Trigonal Cr6WO12 from first principles

The starting structure is that of Sc6WO12 (R-3), with Sc replaced by Cr.

Method
VASP relaxed the atoms and the lattice in PBE+U, with PBE PAW potentials (O, Cr_pv, W_sv), a 520 eV cutoff, Gaussian smearing of 0.05 eV, U = 3.7 eV on Cr d, U = 6.2 eV on W d and 4×4×4 k-points along the computed cell's own vectors. r2SCAN was run once at that geometry, with no U, from the same starting spins. Its potential for Cr has the 3p shell in the core. The spins are collinear and spin–orbit coupling is left out, so no moment has an orbital part. An atom's moment is the part within a sphere round it, so the atoms' moments needn't add up to the cell's. In a test, such moments on V to Ni lay typically 0.2 to 0.4 μB from measured ordered moments. In a test, a search of spin orders like the one below ended with antiparallel spins for three in four known antiferromagnets, and with parallel ones for seven in eight ferromagnets.

Computing times, on virtual CPUs of a shared Intel Xeon server
Method | k-points | Work | Runs | Total CPU time
PBE+U (VASP) | 4×4×4 | 1 cell of 19 atoms, relaxed | 14 | 3.4 h
r2SCAN (VASP) | 4×4×4 | 1 cell of 19 atoms, fixed geometry | 1 | 34 min
A total includes any relaxation, mostly from another method's geometry, and further runs for band edges, spin states, other properties or references, whose cells and meshes can differ.

The atoms moved far, or the cell changed much in shape, as it relaxed. So its bonds may not be those of the starting structure. The PBE+U formation energy is against the pure elements, each relaxed by the same method but with no U on Cr or W. It includes the fitted corrections of Wang et al. (2021) that the Materials Project uses: −0.687 eV for each O, −1.999 eV for each Cr and −4.438 eV for each W. In a test on known compounds, such values lay typically 0.05 eV per atom from measured enthalpies, and over 0.18 in one case of ten. It doesn't show whether the crystal is stable against other compounds.

Structure
The crystal is trigonal (R-3). Its 19-atom cell in JSON:
{"lattice_angstrom": [[5.6966, 3.289, 2.5034], [-5.6966, 3.289, 2.5034], [0.0, -6.5779, 2.5034]], "species": ["O", "O", "O", "O", "O", "O", "O", "O", "O", "O", "O", "O", "Cr", "Cr", "Cr", "Cr", "Cr", "Cr", "W"], "fractional": [[0.0429, 0.0991, 0.3079], [0.3079, 0.0429, 0.0991], [0.0991, 0.3079, 0.0429], [0.9571, 0.9009, 0.6921], [0.6921, 0.9571, 0.9009], [0.9009, 0.6921, 0.9571], [0.3457, 0.4046, 0.8021], [0.8021, 0.3457, 0.4046], [0.4046, 0.8021, 0.3457], [0.6543, 0.5954, 0.1979], [0.1979, 0.6543, 0.5954], [0.5954, 0.1979, 0.6543], [0.1014, 0.3532, 0.5448], [0.5448, 0.1014, 0.3532], [0.3532, 0.5448, 0.1014], [0.8986, 0.6468, 0.4552], [0.4552, 0.8986, 0.6468], [0.6468, 0.4552, 0.8986], [0.0, 0.0, 0.0]]}

Spin moments in μB, in the same order of atoms:
PBE+U: −0.07 −0.07 −0.07 −0.07 −0.07 −0.07 −0.09 −0.09 −0.09 −0.09 −0.09 −0.09 2.99 2.99 2.99 2.99 2.99 2.99 0.22
r2SCAN: −0.06 −0.06 −0.06 −0.06 −0.06 −0.06 −0.07 −0.07 −0.07 −0.07 −0.07 −0.07 2.92 2.92 2.92 2.92 2.92 2.92 0.30

Results
Net spin moment of the 19-atom cell: PBE+U gives 18.00 μB, r2SCAN gives 18.00 μB
Formation energy: PBE+U gives −1.907 eV/atom
Volume: PBE+U gives 14.81 Å³ per atom

In PBE+U the state given has parallel spins, and a gap at the computed k-points. Its spins started with sizes of 4 μB on Cr and 0.6 μB on W. The crystal was first relaxed from a start with parallel spins, and two other patterns of signs were then tried at that geometry. The first state is the one given. The nearest other had antiparallel spins that cancel, and lay 27 meV per atom of Cr above it. An order that wasn't tried may lie lower. The relaxation kept the symmetry of the atoms and their starting spins. Any distortions of under 0.02 Å were then averaged out.